Crystal record: YAl2InN4 (Pmm2)

This crystal was built from YSc2InN4 (Pmm2; itself made from ScN by substitution) by replacing Sc by Al.

PBE: plane-wave DFT (VASP), gave the structure
PET-OMat-S+D3(BJ): machine-learned potential, relaxed for itself

Computing times, on virtual CPUs of a shared server
Method | k-points | One run
PBE (VASP) | 7×5×4 | 86 s on 1 CPU
PET-OMat-S+D3(BJ) | n/a | under 1 s on 1 CPU
One run is the wall time to compute the 8-atom cell from scratch, at fixed geometry with those k-points, plus any analysis of its bands, orbitals and charges, which differs between methods.

A machine-learned potential finds that this structure, once disturbed, distorts and gains at least 28 meV per atom.

data_YAl2InN4
_symmetry_space_group_name_H-M 'Pmm2'
_symmetry_Int_Tables_number 25
_cell_length_a 3.097
_cell_length_b 4.609
_cell_length_c 6.312
_cell_angle_alpha 90
_cell_angle_beta 90
_cell_angle_gamma 90
loop_
_atom_site_label
_atom_site_fract_x
_atom_site_fract_y
_atom_site_fract_z
N1 0 0.5 0.0269
N2 0.5 0 0.7861
N3 0 0.5 0.464
N4 0.5 0 0.2214
Al1 0 0 0.011
Al2 0.5 0.5 0.2376
Y1 0 0 0.4928
In1 0.5 0.5 0.7602

Y has 6 N at 2.31 to 2.41 Å; Al has 6 N at 2.04 to 2.31 Å; In has 6 N at 2.29 to 2.43 Å.

At 0 K, PET-OMat-S+D3(BJ) finds it unstable, with imaginary vibration at the zone centre (down to 228i cm⁻¹).

Band gap (eV): PBE gives 1.07
Formation energy (eV/atom): PBE gives −0.773, PET-OMat-S+D3(BJ) gives −0.974
Volume per atom (Å³): PBE gives 11.26, PET-OMat-S+D3(BJ) gives 10.95
Harmonic-mean hole mass (m_e): PBE gives 0.33

In PBE the gap is direct; the valence edge is mainly N p; the conduction edge is mainly In s and N s.